RuAg4Cu5 (P3m1)

RuAg4Cu5 was modelled from CoAg4Cu5 (P3m1; itself made from Ag by substitution) by replacing Co by Ru.

GPAW relaxed the cell in PBEsol, with GPAW's PBE PAW data sets, plane waves to 650 eV, Gaussian smearing of 0.1 eV. A copy was also relaxed with the machine-learned potential PET-OMat-S and r2SCAN (VASP).

Computing times, on virtual CPUs of a shared AMD EPYC server
Method | k-points | One run
PBEsol (GPAW) | 13×13×2 | 9.5 min on 8 CPUs
r2SCAN (VASP) | 13×13×2 | not given
MS-PBEl (VASP) | 13×13×2 | not given
PET-OMat-S | n/a | under 1 s on 1 CPU
One run is the wall time to compute the 10-atom cell from scratch, at fixed geometry with those k-points, plus any analysis of its bands, orbitals and charges, which differs between methods.

The density of states is a broadened average over interpolated bands, and can be 20% or more from the value at the Fermi level itself. The spins were started parallel, and another order may lie lower.

The crystal is trigonal (P3m1). Its primitive cell in fractional coordinates:
a, b, c = 2.701, 2.701, 21.928 Å; α, β, γ = 90°, 90°, 120°
Ru 0 0 0.5665
Cu 0 0 0.3572
Cu 0.6667 0.3333 0.6611
Cu 0 0 0.7514
Cu 0.6667 0.3333 0.8415
Cu 0 0 0.9312
Ag 0.6667 0.3333 0.0323
Ag 0 0 0.1444
Ag 0.6667 0.3333 0.2566
Ag 0.6667 0.3333 0.4578

Property | PBEsol | PET-OMat-S | r2SCAN
Formation energy (eV/atom) | 0.177 | 0.177 | n/a
Spin moment per atom (μB) | 0.03 | n/a | 0.11
Volume per atom (Å³) | 13.86 | 14.52 | n/a
Bulk modulus (GPa) | n/a | 126 | n/a
Density of states at E_F (states/eV per atom) | 0.49 | n/a | 0.39

It has no band gap in PBEsol, and the states at the Fermi level are mainly Ru d and Cu d.

At 0 K, PET-OMat-S finds no imaginary vibration at the zone centre. In PBEsol it is unstable against its elements.